Relaxed structures: Sn2GeSi

Biaxial strain was applied to Sn2GeSi in the (001) plane. Positive strain is tensile. The atoms and the rest of the lattice relaxed, so that the only stress is the imposed one.

Sn2GeSi (P-4m2), +0.5% biaxial strain in the (001) plane, relaxed in PBEsol (VASP):
{"group": "P-4m2", "cell": {"a": 4.306, "c": 6.012}, "sites": [["Ge", "1a", 0, 0, 0], ["Si", "1c", 0.5, 0.5, 0.5], ["Sn", "2g", 0, 0.5, 0.7456]]}

Sn2GeSi (P-4m2), +1% biaxial strain in the (001) plane, relaxed in PBEsol (VASP):
{"group": "P-4m2", "cell": {"a": 4.327, "c": 5.985}, "sites": [["Ge", "1a", 0, 0, 0], ["Si", "1c", 0.5, 0.5, 0.5], ["Sn", "2g", 0, 0.5, 0.7456]]}

Sn2GeSi (P-4m2), +1% biaxial strain in the (001) plane, other dimensions held, relaxed in PBEsol (VASP):
{"group": "P-4m2", "cell": {"a": 4.327, "c": 6.042}, "sites": [["Ge", "1a", 0, 0, 0], ["Si", "1c", 0.5, 0.5, 0.5], ["Sn", "2g", 0, 0.5, 0.7456]]}
